Relaxed structures: InSb3Te6

In a sheet of InSb3Te6, every Te atom was replaced by S or Se. Each began in the structure of InSb3Te6, and the atoms and the in-plane lattice relaxed within its symmetry.

A sheet of InSb3S6, relaxed in PBEsol (VASP):
10
Lattice="-6.7093 0 0 0 -3.8365 0 0 0 19.3954" pbc="T T F"
S -1.099 -1.918 6.525
S -4.482 0 6.59
In -5.59 -1.918 7.923
Sb -2.259 0 7.878
S -6.578 0 9.604
S -3.461 -1.918 9.669
Sb -4.506 0 11.381
Sb -1.101 -1.918 11.496
S -5.665 -1.918 12.873
S -2.16 0 12.881

A sheet of InSb3Se6, relaxed in PBEsol (VASP):
10
Lattice="-6.9097 0 0 0 -3.9833 0 0 0 19.7316" pbc="T T F"
Se -1.14 -1.992 6.487
Se -4.649 0 6.564
In -5.77 -1.992 8.011
Sb -2.331 0 7.96
Se -3.515 -1.992 9.838
Se -6.823 0 9.78
Sb -1.128 -1.992 11.719
Sb -4.613 0 11.651
Se -5.786 -1.992 13.247
Se -2.248 0 13.235
